Tetragonal Sc2HfGaC from first principles

This crystal was derived from Sc2HfInC (P4/mmm) by replacing In by Ga.

Method
Our DFT code relaxed the cell in PBEsol, with our DFT code's soft PAW datasets, plane waves to 420 eV, Gaussian smearing of 0.1 eV. A copy was also relaxed with the hybrid HSE06 (our DFT code).

Computing times, on virtual CPUs of a shared AMD EPYC server
Method | k-points | One run
PBEsol (our DFT code) | 9×9×9 | 19 s on 1 CPU
r2SCAN (our DFT code) | 9×9×9 | 38 s on 1 CPU
OFR2 (VASP) | 9×9×9 | not given
HSE06 (our DFT code) | 7×7×7 | 25 s on 4 CPUs
One run is the wall time to compute the 5-atom cell from scratch, at fixed geometry with those k-points, plus any analysis of its bands, orbitals and charges, which differs between methods.

The formation energy's elemental references include diamond-cubic C. The plasma energy is the unscreened one, from the bands' slopes on the Fermi surface, which was sampled on a fine grid of its own, and not on the k-mesh. It is not the plasmon's energy, which is shifted by transitions between bands. Among metals that have been measured, Drude fits to optical data mostly come within 10% of such values for simple and noble metals. They are up to about 40% lower for transition metals and their compounds, and lower still for strongly correlated ones. The mean over directions is a root mean square. Spin-orbit coupling can matter with Hf: in tests on metals with 5d elements, it lowered the plasma energy by 5% typically and 17% at most. The product ρλ of resistivity and mean free path follows from the Fermi surface alone, which was sampled on a fine grid of its own, and not on the k-mesh. It assumes one mean free path λ for all electrons, and gives neither ρ nor λ by itself. The smaller it is, the less resistivity a thin film's or wire's surfaces add. As a guide to real films it is rough: among metals that have been measured, fits to resistivity against thickness match it for some, and are larger for most, at times tenfold. The mean over directions is a harmonic one. Spin-orbit coupling can matter with Hf: in tests on W and Pt, it raised ρλ by 10 to 25%. HSE06 tends to make a metal's bands too wide and its moments too large, so a GGA is often nearer to measurement.

Structure
data_Sc2HfGaC
_symmetry_space_group_name_H-M 'P4/mmm'
_symmetry_Int_Tables_number 123
_cell_length_a 4.398
_cell_length_b 4.398
_cell_length_c 4.433
_cell_angle_alpha 90
_cell_angle_beta 90
_cell_angle_gamma 90
loop_
_atom_site_label
_atom_site_fract_x
_atom_site_fract_y
_atom_site_fract_z
C1 0 0 0.5
Sc1 0 0.5 0.5
Ga1 0.5 0.5 0
Hf1 0 0 0

Properties
Method | Formation energy (eV/atom) | Volume per atom (Å³) | Drude plasma energy (mean over directions), in eV | Resistivity times mean free path, ρλ (mean over directions), in 10⁻¹⁶ Ω m²
PBEsol | −0.676 | 17.15 | 3.22 | 20.3
HSE06 | −0.745 | 17.56 | n/a | n/a

It has no band gap in PBEsol, and the states at the Fermi level are mainly Sc d and Hf d. It has none in HSE06 either.

Stability
At 0 K, PBEsol in the program VASP finds no imaginary vibration at the zone centre.